Relaxed structures: Ag2GeS3

Films of Ag2GeS3 with (010) faces were cut to different thicknesses. Each has the bulk's composition, and bare surfaces. Indices refer to the conventional cell of the ordered crystal (Cc). The in-plane lattice was held at the bulk's, and all atoms relaxed.

Ag2GeS3 (Cc), relaxed in r2SCAN+D3(BJ)-ATM:
{"group": "Cc", "cell": {"a": 6.688, "b": 12.34, "c": 6.6, "beta": 105.25}, "sites": [["Ag", "4a", 0.0046, 0.0977, 0.0009], ["Ag", "4a", 0.4788, 0.2393, 0.9897], ["Ge", "4a", 0.029, 0.4192, 0.0218], ["S", "4a", 0.365, 0.4188, 0.1011], ["S", "4a", 0.3763, 0.2251, 0.5978], ["S", "4a", 0.3973, 0.066, 0.1593]]}

The (010) surface of Ag2GeS3 (Cc), 6.0 Å film, relaxed in r2SCAN:
12
Lattice="6.6358 0.0729 0 -1.8595 6.4756 0 0 0 17.3647" pbc="T T F"
S 4.391 4.109 6.274
S 2.442 1.037 6.477
Ge 2.672 3.091 7.072
Ag -1.516 6.306 7.189
S 1.201 4.026 8.355
Ag 5.348 3.345 8.499
Ag 2.96 0.071 8.866
S 5.449 0.824 9.01
Ag 2.732 3.105 10.176
Ge -1.575 6.293 10.293
S 4.83 4.312 10.888
S 2.003 0.834 11.091

The (010) surface of Ag2GeS3 (Cc), 6.0 Å film, relaxed in PBEsol:
12
Lattice="6.6557 -0.0004 0 -1.9359 6.4134 0 0 0 17.3647" pbc="T T F"
S 4.374 4.039 6.3
S 2.429 0.965 6.55
Ge 2.666 3.028 7.183
Ag -1.566 6.218 7.291
S 1.122 3.974 8.408
Ag 5.319 3.253 8.477
Ag 2.959 0.047 8.888
S 5.418 0.767 8.957
Ag 2.73 3.011 10.074
Ge -1.63 6.235 10.181
S 4.789 4.171 10.815
S 2.014 0.832 11.065

The (010) surface of Ag2GeS3 (Cc), 6.0 Å film, relaxed in r2SCAN+D3(BJ)-ATM:
12
Lattice="6.5997 0.0831 0 -1.8389 6.4282 0 0 0 17.3647" pbc="T T F"
S 4.368 4.114 6.252
S 2.459 1.016 6.492
Ge 2.674 3.075 7.072
Ag -1.493 6.285 7.196
S 1.183 3.986 8.35
Ag 5.305 3.312 8.462
Ag 2.924 0.056 8.903
S 5.403 0.813 9.015
Ag 2.726 3.112 10.168
Ge -1.545 6.247 10.293
S 4.839 4.272 10.873
S 1.987 0.859 11.113

The (010) surface of Ag2GeS3 (Cc), 6.0 Å film, relaxed in HSE06:
12
Lattice="6.6512 0.0672 0 -1.8702 6.5433 0 0 0 17.3647" pbc="T T F"
S 2.338 1.086 6.405
S 4.446 4.032 6.351
Ge 2.642 3.108 7.046
Ag -1.622 6.329 7.08
S 1.282 4.118 8.371
Ag 3.075 0.146 8.712
Ag 5.466 3.451 8.653
S 5.542 0.88 8.994
Ag 2.638 3.091 10.285
Ge -1.618 6.346 10.319
S 2.055 0.727 11.014
S 4.729 4.391 10.96

The (010) surface of Ag2GeS3 (Cc), 12.1 Å film, relaxed in r2SCAN:
24
Lattice="6.6358 0.0729 0 -1.8595 6.4756 0 0 0 23.4111" pbc="T T F"
S 4.404 4.132 6.146
S 2.477 1.02 6.342
Ge 2.769 3.039 7.022
Ag -1.414 6.255 7.195
Ag 5.466 3.364 8.265
S 1.335 3.92 8.384
Ag 1.366 6.448 8.55
S 5.595 0.884 8.954
Ag 2.336 3.366 10.644
S 4.739 4.281 10.603
Ge 4.611 6.453 10.74
S 2.029 0.739 10.818
S 5.347 0.775 12.593
Ge 1.293 6.417 12.671
Ag 5.654 3.402 12.767
S 1.421 4.244 12.808
S 2.278 0.848 14.457
Ag 4.684 6.485 14.861
S 4.653 3.957 15.027
Ag 2.148 3.328 15.146
Ag 1.904 6.292 16.216
Ge -0.548 3.002 16.389
S 5.795 1.056 17.069
S 1.086 4.096 17.265

The (010) surface of Ag2GeS3 (Cc), 12.1 Å film, relaxed in PBEsol:
24
Lattice="6.6557 -0.0004 0 -1.9359 6.4134 0 0 0 23.4111" pbc="T T F"
S 4.403 4.066 6.282
S 2.488 0.941 6.489
Ge 2.763 2.972 7.199
Ag -1.459 6.196 7.307
Ag 5.411 3.217 8.353
S 1.237 3.849 8.488
Ag 1.268 6.331 8.669
S 5.569 0.785 8.95
Ag 2.348 3.33 10.648
S 4.714 4.157 10.64
S 2.047 0.763 10.803
Ge 4.558 6.346 10.755
S 5.375 0.763 12.608
Ge 1.23 6.346 12.656
Ag -0.98 3.33 12.763
S 1.386 4.157 12.771
S 2.241 0.786 14.461
Ag 4.596 6.331 14.742
S 4.564 3.849 14.923
Ag 2.083 3.217 15.058
Ag 1.869 6.196 16.104
Ge -0.564 2.972 16.212
S 5.816 0.941 16.922
S 1.075 4.066 17.129

The (010) surface of Ag2GeS3 (Cc), 12.1 Å film, relaxed in r2SCAN+D3(BJ)-ATM:
24
Lattice="6.5997 0.0831 0 -1.8389 6.4282 0 0 0 23.4111" pbc="T T F"
S 4.379 4.132 6.137
S 2.482 1.002 6.346
Ge 2.765 3.02 7.026
Ag -1.396 6.227 7.216
Ag 5.437 3.355 8.249
S 1.333 3.878 8.403
Ag 1.348 6.394 8.573
S 5.547 0.893 8.964
S 4.736 4.252 10.596
Ag 2.344 3.345 10.655
Ge 4.596 6.419 10.742
S 2.02 0.742 10.818
S 5.319 0.783 12.594
Ge 1.296 6.377 12.669
Ag 5.644 3.386 12.756
S 1.436 4.21 12.815
S 2.247 0.851 14.447
Ag 4.648 6.436 14.838
S 4.633 3.919 15.008
Ag 2.137 3.314 15.162
Ag 1.904 6.268 16.195
Ge -0.535 2.979 16.385
S 5.782 1.043 17.065
S 1.079 4.09 17.274

The (010) surface of Ag2GeS3 (Cc), 18.1 Å film, relaxed in r2SCAN:
36
Lattice="6.6358 0.0729 0 -1.8595 6.4756 0 0 0 29.4574" pbc="T T F"
S 4.439 4.059 6.101
S 2.52 0.956 6.285
Ge 2.789 2.978 6.965
Ag -1.371 6.189 7.103
Ag 5.442 3.283 8.25
S 1.326 3.86 8.298
Ag 1.358 6.389 8.526
S 5.618 0.791 8.852
Ag 2.394 3.43 10.543
S 4.811 4.232 10.605
Ge 4.658 6.41 10.647
S 2.041 0.76 10.761
S 5.363 0.755 12.466
Ge 1.311 6.417 12.603
S 1.345 4.246 12.681
Ag 5.573 3.312 12.87
S 2.44 0.973 14.382
Ag 0.055 0.299 14.627
Ag 2.443 3.573 14.83
S 4.828 4.247 15.075
Ag 3.185 0.037 16.588
S 5.592 1.045 16.777
Ge 5.559 3.216 16.855
S 1.116 3.956 16.991
S 4.429 4.035 18.697
Ge 2.27 3.135 18.81
Ag 0.006 0.155 18.915
S 2.423 0.958 18.852
S 1.37 3.992 20.605
Ag 5.606 3.188 20.931
S 5.574 0.659 21.16
Ag 1.195 6.484 21.208
Ag 2.876 2.988 22.354
Ge -1.459 6.18 22.492
S 4.908 4.231 23.173
S 2.051 0.784 23.357

The (010) surface of Ag2GeS3 (Cc), 18.1 Å film, relaxed in PBEsol:
36
Lattice="6.6557 -0.0004 0 -1.9359 6.4134 0 0 0 29.4574" pbc="T T F"
S 4.427 4.006 6.292
S 2.517 0.89 6.504
Ge 2.778 2.925 7.208
Ag -1.432 6.139 7.296
Ag 5.407 3.171 8.385
S 1.237 3.81 8.476
Ag 1.278 6.293 8.702
S 5.591 0.727 8.931
Ag 2.385 3.352 10.625
S 4.756 4.112 10.68
Ge 4.596 6.305 10.734
S 2.064 0.76 10.823
S 5.392 0.723 12.569
S 1.316 4.136 12.721
Ge 1.25 6.323 12.669
Ag 5.613 3.221 12.853
S 2.402 0.9 14.465
Ag 0.05 0.225 14.637
Ag 2.41 3.431 14.821
S 4.762 4.107 14.993
Ag 3.253 0.014 16.605
S 5.611 0.929 16.736
Ge 5.545 3.116 16.788
S 1.096 3.93 16.889
S 4.424 3.966 18.634
Ge 2.236 3.099 18.724
Ag 0.025 0.145 18.833
S 2.396 0.906 18.777
S 1.295 3.934 20.527
Ag 5.574 3.086 20.756
S 5.533 0.603 20.982
Ag 1.111 6.378 21.072
Ag 2.863 2.932 22.161
Ge -1.518 6.132 22.25
S 4.877 4.096 22.953
S 2.067 0.799 23.166

The (010) surface of Ag2GeS3 (Cc), 18.1 Å film, relaxed in r2SCAN+D3(BJ)-ATM:
36
Lattice="6.5997 0.0831 0 -1.8389 6.4282 0 0 0 29.4574" pbc="T T F"
S 4.412 4.039 6.105
S 2.527 0.921 6.308
Ge 2.781 2.945 6.983
Ag -1.35 6.141 7.134
Ag 5.401 3.264 8.257
S 1.317 3.805 8.325
Ag 1.338 6.32 8.576
S 5.568 0.785 8.868
Ag 2.403 3.431 10.563
S 4.816 4.198 10.619
Ge 4.646 6.371 10.655
S 2.028 0.777 10.771
S 5.338 0.754 12.471
Ge 1.309 6.386 12.608
S 1.333 4.22 12.691
Ag 5.535 3.281 12.897
S 2.448 1.015 14.38
Ag 0.072 0.366 14.62
Ag 2.452 3.621 14.837
S 4.828 4.271 15.077
Ag 1.316 6.453 16.56
S 5.553 1.047 16.766
Ge 5.529 3.213 16.85
S 1.118 3.926 16.986
S 4.408 4.032 18.687
S 2.436 0.942 18.838
Ge 2.266 3.115 18.802
Ag 0.022 0.176 18.894
S 1.349 3.957 20.589
Ag 5.557 3.148 20.882
S 5.536 0.633 21.132
Ag 1.182 6.437 21.201
Ag 2.869 2.969 22.324
Ge -1.438 6.117 22.474
S 4.908 4.176 23.149
S 2.032 0.784 23.353
